Computed properties of Sr2Cu (I4/mmm)

This crystal was modelled from Sr2Au (I4/mmm) by replacing Au by Cu.

r2SCAN: meta-GGA DFT (our DFT code), gave the structure
HSE06: hybrid DFT (our DFT code), relaxed for itself

Computing times, on virtual CPUs of a shared AMD EPYC server
Method | k-points | One run
r2SCAN (our DFT code) | 9×9×9 | 31 s on 1 CPU
r2SCAN+SOC (our DFT code) | 9×9×9 | 85 s on 1 CPU
rMS-RPBEl (VASP) | 9×9×9 | not given
HSE06 (our DFT code) | 7×7×7 | 68 s on 4 CPUs
One run is the wall time to compute the 3-atom cell from scratch, at fixed geometry with those k-points, plus any analysis of its bands, orbitals and charges, which differs between methods.

The plasma energy is the unscreened one, from the bands' slopes on the Fermi surface, which was sampled on a fine grid of its own, and not on the k-mesh. It is not the plasmon's energy, which is shifted by transitions between bands. Among metals that have been measured, Drude fits to optical data mostly come within 10% of such values for simple and noble metals. They are up to about 40% lower for transition metals and their compounds, and lower still for strongly correlated ones. The mean over directions is a root mean square. The resistivity is only the part that phonons cause in a perfect, ordered crystal, by the Boltzmann equation with harmonic phonons and no thermal expansion. In tests, half of 74 compounds measured 1.1 to 2 times r2SCAN's value, or 1.2 to 2.1 times PBEsol's, in part from their defects. A quarter measured more, carbides often several times as much, and a few about a third less than was computed. The mean over directions is the inverse of the mean conductivity, and is near a polycrystal's value. HSE06 tends to make a metal's bands too wide and its moments too large, so a GGA is often nearer to measurement.

The crystal is tetragonal (I4/mmm). Its primitive cell in fractional coordinates:
a, b, c = 3.842, 3.842, 7.627 Å; α, β, γ = 104.59°, 104.59°, 90°
Sr 0.6272 0.6272 0.2545
Sr 0.3728 0.3728 0.7455
Cu 0 0 0

At 0 K, r2SCAN finds no imaginary vibration in a supercell of 192 atoms. In r2SCAN it is unstable against its elements.

Formation energy (eV/atom): r2SCAN gives 0.056, HSE06 gives 0.034
Volume per atom (Å³): r2SCAN gives 35.06, HSE06 gives 36.77
Resistivity from phonons at 300 K (mean over directions), in μΩ cm: r2SCAN gives 24.0
Drude plasma energy (mean over directions), in eV: r2SCAN gives 4.13

It has no band gap in r2SCAN. It has none in HSE06 either. LDA in the program GPAW disagrees on the volume per atom, giving 31.26 Å³. Local-orbital PBEsol in the program SIESTA disagrees on the volume per atom, giving 32.27 Å³.